Tetragonal BaMg4Ge2Si from first principles

The starting structure is a calculated one from the Open Quantum Materials Database.

Method
The geometry is from PBEsol (420 eV cutoff) under symmetry constraints. Single-point runs followed with the hybrid HSE06. Values from the machine-learned potential SevenNet-l3i5 and r2SCAN follow a separate relaxation.

Computing times, on virtual CPUs of a shared Intel Xeon server
Method | k-points | One run
PBEsol | 8×8×4 | 66 s on 1 CPU
r2SCAN | 8×8×4 | 1.7 min on 1 CPU
HSE06 | 7×7×3 | 59 s on 4 CPUs
HSE03 | 7×7×3 | 53 s on 4 CPUs
SevenNet-l3i5 | n/a | under 1 s on 1 CPU
One run is the wall time to compute the 8-atom cell from scratch, at fixed geometry with those k-points, plus any analysis of its bands, orbitals and charges, which differs between methods.

HSE06 tends to make a metal's bands too wide and its moments too large, so a GGA is often nearer to measurement. The density of states is a broadened average over interpolated bands, and can be 20% or more from the value at the Fermi level itself.

Properties
Property | PBEsol | HSE06 | SevenNet-l3i5 | r2SCAN
Formation energy (eV/atom) | −0.387 | n/a | −0.349 | −0.429
Volume per atom (Å³) | 22.87 | n/a | 23.69 | 23.27
Bulk modulus (GPa) | 52 | n/a | 46 | n/a
Density of states at E_F (states/eV per atom) | 0.20 | 0.10 | n/a | 0.12
Shear modulus (GPa) | 40 | n/a | 21 | n/a
Debye temperature from elasticity (K) | 382 | n/a | 281 | n/a
Highest phonon at Γ (cm⁻¹) | 287 | n/a | 214 | n/a

It has no band gap in PBEsol. It has none in HSE06 or HSE03 either.

Stability
At 0 K, PBEsol finds no imaginary vibration in a supercell of 144 atoms.

Structure
data_BaMg4Ge2Si
_symmetry_space_group_name_H-M 'P4/mmm'
_symmetry_Int_Tables_number 123
_cell_length_a 4.599
_cell_length_b 4.599
_cell_length_c 8.649
_cell_angle_alpha 90
_cell_angle_beta 90
_cell_angle_gamma 90
loop_
_atom_site_label
_atom_site_fract_x
_atom_site_fract_y
_atom_site_fract_z
Mg1 0 0.5 0.3199
Si1 0 0 0.5
Ge1 0.5 0.5 0.1467
Ba1 0 0 0